Relaxed structures: Ti2GaN

Films of Ti2GaN with (11-20) faces were cut to different thicknesses. Each has the bulk's composition, and bare surfaces. Indices refer to the conventional cell of the ordered crystal (R3m). The in-plane lattice was held at the bulk's, and all atoms relaxed.

Ti2GaN (R3m), relaxed in PBEsol:
{"group": "R3m", "cell": {"a": 2.965, "c": 19.976}, "sites": [["Ga", "3a", 0, 0, 0.5581], ["N", "3a", 0, 0, 0.3902], ["Ti", "3a", 0, 0, 0], ["Ti", "3a", 0, 0, 0.7817]]}

The (11-20) surface of Ti2GaN (R3m), 4.4 Å film, relaxed in r2SCAN:
12
Lattice="6.9129 -0.0012 0 -1.2877 5.0065 0 0 0 15.9653" pbc="T T F"
N 0.035 4.413 6.538
Ga 4.63 0.407 6.603
Ti 2.07 1.166 6.608
Ti 6.208 2.625 6.648
Ti 6.901 0.015 7.983
N 0.691 1.933 7.983
Ga 3.87 2.912 7.983
Ti 1.387 3.894 7.983
Ti 6.208 2.625 9.317
Ga 4.63 0.407 9.362
Ti 2.07 1.166 9.358
N 0.035 4.413 9.428

The (11-20) surface of Ti2GaN (R3m), 4.4 Å film, relaxed in PBEsol:
12
Lattice="6.875 0.0007 0 -1.2793 4.9738 0 0 0 15.9653" pbc="T T F"
N 0.038 4.389 6.542
Ga 4.592 0.412 6.611
Ti 2.025 1.181 6.599
Ti -0.667 2.598 6.636
Ti 6.865 0.011 7.983
N 0.69 1.92 7.983
Ga 3.867 2.864 7.983
Ti 1.38 3.863 7.983
Ti -0.667 2.598 9.329
Ga 4.592 0.412 9.354
Ti 2.025 1.181 9.366
N 0.038 4.389 9.423

The (11-20) surface of Ti2GaN (R3m), 5.9 Å film, relaxed in r2SCAN:
16
Lattice="6.9129 -0.0012 0 -1.2877 5.0065 0 0 0 17.448" pbc="T T F"
Ti 2.01 1.185 6.525
Ti -0.587 2.591 6.52
N 0.025 4.408 6.576
Ga 4.573 0.477 6.835
Ga 3.922 2.883 7.79
N 0.675 1.915 7.916
Ti 1.38 3.875 8.019
Ti 5.624 4.991 8.002
Ti 2.024 1.372 9.429
Ti 6.268 2.487 9.446
N 0.031 4.418 9.532
Ga 4.566 0.379 9.658
Ga 3.929 2.98 10.613
Ti 0.057 0.088 10.928
N 0.669 1.905 10.872
Ti 1.366 3.688 10.923

The (11-20) surface of Ti2GaN (R3m), 5.9 Å film, relaxed in PBEsol:
16
Lattice="6.875 0.0007 0 -1.2793 4.9738 0 0 0 17.448" pbc="T T F"
Ti 1.994 1.189 6.539
Ti -0.591 2.573 6.548
N 0.029 4.383 6.575
Ga 4.545 0.463 6.842
Ga 3.902 2.862 7.798
N 0.682 1.905 7.927
Ti 1.369 3.846 8.022
Ti -1.272 4.963 8.012
Ti 2.009 1.359 9.426
Ti -0.633 2.476 9.436
N 0.042 4.392 9.521
Ga 4.541 0.375 9.65
Ga 3.906 2.95 10.606
Ti 0.049 0.086 10.9
N 0.668 1.896 10.873
Ti 1.354 3.676 10.909

The (11-20) surface of Ti2GaN (R3m), 7.4 Å film, relaxed in r2SCAN:
20
Lattice="6.9129 -0.0012 0 -1.2877 5.0065 0 0 0 18.9306" pbc="T T F"
Ti 1.997 1.228 6.525
Ti -0.605 2.614 6.507
N 0.032 4.431 6.548
Ga 4.579 0.457 6.743
Ga 3.923 2.873 7.836
N 0.668 1.926 7.938
Ti 1.382 3.874 7.961
Ti -1.285 5.005 7.961
Ga 4.612 0.196 9.465
Ti 2.042 1.377 9.465
Ti 6.267 2.49 9.465
N 0.028 4.431 9.465
N 0.668 1.926 10.993
Ti 1.382 3.874 10.97
Ti -1.285 5.005 10.97
Ga 3.923 2.873 11.094
Ga 4.579 0.457 12.187
Ti 1.997 1.228 12.406
Ti -0.605 2.614 12.423
N 0.032 4.431 12.383

The (11-20) surface of Ti2GaN (R3m), 7.4 Å film, relaxed in PBEsol:
20
Lattice="6.875 0.0007 0 -1.2793 4.9738 0 0 0 18.9306" pbc="T T F"
Ti 1.987 1.228 6.542
Ti -0.611 2.595 6.549
N 0.033 4.406 6.554
Ga 4.555 0.433 6.74
N 0.676 1.918 7.948
Ga 3.904 2.843 7.876
Ti 0.008 0.003 7.973
Ti 1.371 3.849 7.971
Ga 4.576 0.22 9.465
Ti 2.016 1.372 9.465
Ti -0.632 2.478 9.465
N 0.034 4.405 9.465
Ti 0.008 0.003 10.958
N 0.676 1.918 10.982
Ti 1.371 3.849 10.96
Ga 3.904 2.843 11.055
Ga 4.555 0.433 12.191
Ti 1.987 1.228 12.388
Ti -0.611 2.595 12.381
N 0.033 4.406 12.377

The (11-20) surface of Ti2GaN (R3m), 8.9 Å film, relaxed in r2SCAN:
24
Lattice="6.9129 -0.0012 0 -1.2877 5.0065 0 0 0 20.4133" pbc="T T F"
Ti 2.006 1.215 6.525
Ti -0.617 2.613 6.522
N 0.033 4.424 6.559
Ga 4.577 0.466 6.771
Ga 3.91 2.891 7.783
N 0.681 1.933 7.915
Ti 1.389 3.888 7.969
Ti 5.617 5.003 7.967
Ti 2.033 1.376 9.424
Ti -0.633 2.49 9.426
N 0.025 4.429 9.479
Ga 4.599 0.257 9.579
Ga 3.955 2.76 10.835
N 0.669 1.925 10.934
Ti 1.389 3.88 10.989
Ti -1.277 4.993 10.987
Ti 2.033 1.384 12.444
Ti 6.26 2.5 12.446
N 0.037 4.436 12.499
Ga 4.554 0.388 12.631
Ga 3.934 2.969 13.642
Ti 0.027 0.109 13.892
N 0.677 1.921 13.854
Ti 1.362 3.719 13.888

The (11-20) surface of Ti2GaN (R3m), 8.9 Å film, relaxed in PBEsol:
24
Lattice="6.875 0.0007 0 -1.2793 4.9738 0 0 0 20.4133" pbc="T T F"
Ti 1.991 1.217 6.546
Ti -0.617 2.592 6.559
N 0.034 4.4 6.57
Ga 4.549 0.451 6.783
Ga 3.891 2.864 7.816
N 0.685 1.923 7.933
Ti 6.872 0.002 7.985
Ti 1.378 3.859 7.983
Ti 2.015 1.37 9.43
Ti -0.623 2.477 9.43
N 0.032 4.403 9.481
Ga 4.572 0.259 9.577
Ga 3.932 2.746 10.837
N 0.672 1.916 10.932
Ti 1.375 3.857 10.983
Ti -1.263 4.964 10.983
Ti 2.018 1.372 12.43
Ti 6.232 2.489 12.428
N 0.046 4.41 12.481
Ga 4.531 0.377 12.597
Ga 3.909 2.938 13.63
N 0.673 1.913 13.844
Ti 0.023 0.105 13.854
Ti 1.352 3.704 13.867
